Relaxed structures: AlAs

A uniaxial stress strained AlAs along [0001]. Positive strain is tensile. The atoms and the rest of the lattice relaxed, so that the only stress is the imposed one.

AlAs (P63/mmc), relaxed in TPSS (VASP):
{"group": "P6_3/mmc", "cell": {"a": 3.756, "c": 5.998}, "sites": [["Al", "2a", 0, 0, 0], ["As", "2c", "1/3", "2/3", 0.25]]}

AlAs (P63/mmc), relaxed in HSEsol+SOC (our DFT code):
{"group": "P6_3/mmc", "cell": {"a": 3.721, "c": 5.897}, "sites": [["Al", "2a", 0, 0, 0], ["As", "2c", "1/3", "2/3", 0.25]]}

AlAs (P63/mmc), -2% uniaxial strain along [0001], relaxed in r2SCAN (our DFT code):
{"group": "P6_3/mmc", "cell": {"a": 3.778, "c": 5.784}, "sites": [["Al", "2a", 0, 0, 0], ["As", "2c", "1/3", "2/3", 0.25]]}

AlAs (P63/mmc), -2% uniaxial strain along [0001], relaxed in PBEsol (VASP):
{"group": "P6_3/mmc", "cell": {"a": 3.768, "c": 5.835}, "sites": [["Al", "2a", 0, 0, 0], ["As", "2c", "1/3", "2/3", 0.25]]}

AlAs (P63/mmc), -2% uniaxial strain along [0001], relaxed in OFR2 (VASP):
{"group": "P6_3/mmc", "cell": {"a": 3.771, "c": 5.796}, "sites": [["Al", "2a", 0, 0, 0], ["As", "2c", "1/3", "2/3", 0.25]]}

AlAs (P63/mmc), -2% uniaxial strain along [0001], relaxed in TPSS (VASP):
{"group": "P6_3/mmc", "cell": {"a": 3.782, "c": 5.878}, "sites": [["Al", "2a", 0, 0, 0], ["As", "2c", "1/3", "2/3", 0.25]]}

AlAs (P63/mmc), -2% uniaxial strain along [0001], relaxed in HSE06 (our DFT code):
{"group": "P6_3/mmc", "cell": {"a": 3.767, "c": 5.804}, "sites": [["Al", "2a", 0, 0, 0], ["As", "2c", "1/3", "2/3", 0.25]]}

AlAs (P63/mmc), -2% uniaxial strain along [0001], relaxed in HSEsol+SOC (our DFT code):
{"group": "P6_3/mmc", "cell": {"a": 3.742, "c": 5.779}, "sites": [["Al", "2a", 0, 0, 0], ["As", "2c", "1/3", "2/3", 0.25]]}

AlAs (P63/mmc), -1% uniaxial strain along [0001], relaxed in r2SCAN (our DFT code):
{"group": "P6_3/mmc", "cell": {"a": 3.77, "c": 5.843}, "sites": [["Al", "2a", 0, 0, 0], ["As", "2c", "1/3", "2/3", 0.25]]}

AlAs (P63/mmc), -1% uniaxial strain along [0001], relaxed in PBEsol (VASP):
{"group": "P6_3/mmc", "cell": {"a": 3.757, "c": 5.895}, "sites": [["Al", "2a", 0, 0, 0], ["As", "2c", "1/3", "2/3", 0.25]]}

AlAs (P63/mmc), -1% uniaxial strain along [0001], relaxed in OFR2 (VASP):
{"group": "P6_3/mmc", "cell": {"a": 3.761, "c": 5.855}, "sites": [["Al", "2a", 0, 0, 0], ["As", "2c", "1/3", "2/3", 0.25]]}

AlAs (P63/mmc), -1% uniaxial strain along [0001], relaxed in TPSS (VASP):
{"group": "P6_3/mmc", "cell": {"a": 3.77, "c": 5.938}, "sites": [["Al", "2a", 0, 0, 0], ["As", "2c", "1/3", "2/3", 0.25]]}

AlAs (P63/mmc), -1% uniaxial strain along [0001], relaxed in HSE06 (our DFT code):
{"group": "P6_3/mmc", "cell": {"a": 3.758, "c": 5.863}, "sites": [["Al", "2a", 0, 0, 0], ["As", "2c", "1/3", "2/3", 0.25]]}

AlAs (P63/mmc), -1% uniaxial strain along [0001], relaxed in HSEsol+SOC (our DFT code):
{"group": "P6_3/mmc", "cell": {"a": 3.733, "c": 5.838}, "sites": [["Al", "2a", 0, 0, 0], ["As", "2c", "1/3", "2/3", 0.25]]}

AlAs (P63/mmc), +1% uniaxial strain along [0001], relaxed in r2SCAN (our DFT code):
{"group": "P6_3/mmc", "cell": {"a": 3.75, "c": 5.961}, "sites": [["Al", "2a", 0, 0, 0], ["As", "2c", "1/3", "2/3", 0.25]]}

AlAs (P63/mmc), +1% uniaxial strain along [0001], relaxed in PBEsol (VASP):
{"group": "P6_3/mmc", "cell": {"a": 3.731, "c": 6.014}, "sites": [["Al", "2a", 0, 0, 0], ["As", "2c", "1/3", "2/3", 0.25]]}

AlAs (P63/mmc), +1% uniaxial strain along [0001], relaxed in OFR2 (VASP):
{"group": "P6_3/mmc", "cell": {"a": 3.737, "c": 5.974}, "sites": [["Al", "2a", 0, 0, 0], ["As", "2c", "1/3", "2/3", 0.25]]}

AlAs (P63/mmc), +1% uniaxial strain along [0001], relaxed in TPSS (VASP):
{"group": "P6_3/mmc", "cell": {"a": 3.744, "c": 6.058}, "sites": [["Al", "2a", 0, 0, 0], ["As", "2c", "1/3", "2/3", 0.25]]}

AlAs (P63/mmc), +1% uniaxial strain along [0001], relaxed in HSE06 (our DFT code):
{"group": "P6_3/mmc", "cell": {"a": 3.736, "c": 5.982}, "sites": [["Al", "2a", 0, 0, 0], ["As", "2c", "1/3", "2/3", 0.25]]}

AlAs (P63/mmc), +1% uniaxial strain along [0001], relaxed in HSEsol+SOC (our DFT code):
{"group": "P6_3/mmc", "cell": {"a": 3.71, "c": 5.956}, "sites": [["Al", "2a", 0, 0, 0], ["As", "2c", "1/3", "2/3", 0.25]]}

AlAs (P63/mmc), +2% uniaxial strain along [0001], relaxed in r2SCAN (our DFT code):
{"group": "P6_3/mmc", "cell": {"a": 3.738, "c": 6.02}, "sites": [["Al", "2a", 0, 0, 0], ["As", "2c", "1/3", "2/3", 0.25]]}

AlAs (P63/mmc), +2% uniaxial strain along [0001], relaxed in PBEsol (VASP):
{"group": "P6_3/mmc", "cell": {"a": 3.72, "c": 6.073}, "sites": [["Al", "2a", 0, 0, 0], ["As", "2c", "1/3", "2/3", 0.25]]}

AlAs (P63/mmc), +2% uniaxial strain along [0001], relaxed in OFR2 (VASP):
{"group": "P6_3/mmc", "cell": {"a": 3.726, "c": 6.033}, "sites": [["Al", "2a", 0, 0, 0], ["As", "2c", "1/3", "2/3", 0.25]]}

AlAs (P63/mmc), +2% uniaxial strain along [0001], relaxed in TPSS (VASP):
{"group": "P6_3/mmc", "cell": {"a": 3.735, "c": 6.118}, "sites": [["Al", "2a", 0, 0, 0], ["As", "2c", "1/3", "2/3", 0.25]]}

AlAs (P63/mmc), +2% uniaxial strain along [0001], relaxed in HSE06 (our DFT code):
{"group": "P6_3/mmc", "cell": {"a": 3.726, "c": 6.041}, "sites": [["Al", "2a", 0, 0, 0], ["As", "2c", "1/3", "2/3", 0.25]]}

AlAs (P63/mmc), +2% uniaxial strain along [0001], relaxed in HSEsol+SOC (our DFT code):
{"group": "P6_3/mmc", "cell": {"a": 3.701, "c": 6.015}, "sites": [["Al", "2a", 0, 0, 0], ["As", "2c", "1/3", "2/3", 0.25]]}

AlAs (P63/mmc), +2% uniaxial strain along [0001], other dimensions held, relaxed in r2SCAN (our DFT code):
{"group": "P6_3/mmc", "cell": {"a": 3.761, "c": 6.02}, "sites": [["Al", "2a", 0, 0, 0], ["As", "2c", "1/3", "2/3", 0.25]]}

AlAs (P63/mmc), +2% uniaxial strain along [0001], other dimensions held, relaxed in PBEsol (VASP):
{"group": "P6_3/mmc", "cell": {"a": 3.743, "c": 6.073}, "sites": [["Al", "2a", 0, 0, 0], ["As", "2c", "1/3", "2/3", 0.25]]}

AlAs (P63/mmc), +2% uniaxial strain along [0001], other dimensions held, relaxed in OFR2 (VASP):
{"group": "P6_3/mmc", "cell": {"a": 3.751, "c": 6.033}, "sites": [["Al", "2a", 0, 0, 0], ["As", "2c", "1/3", "2/3", 0.25]]}

AlAs (P63/mmc), +2% uniaxial strain along [0001], other dimensions held, relaxed in TPSS (VASP):
{"group": "P6_3/mmc", "cell": {"a": 3.756, "c": 6.118}, "sites": [["Al", "2a", 0, 0, 0], ["As", "2c", "1/3", "2/3", 0.25]]}

AlAs (P63/mmc), +2% uniaxial strain along [0001], other dimensions held, relaxed in HSE06 (our DFT code):
{"group": "P6_3/mmc", "cell": {"a": 3.747, "c": 6.041}, "sites": [["Al", "2a", 0, 0, 0], ["As", "2c", "1/3", "2/3", 0.25]]}

AlAs (P63/mmc), +2% uniaxial strain along [0001], other dimensions held, relaxed in HSEsol+SOC (our DFT code):
{"group": "P6_3/mmc", "cell": {"a": 3.721, "c": 6.015}, "sites": [["Al", "2a", 0, 0, 0], ["As", "2c", "1/3", "2/3", 0.25]]}
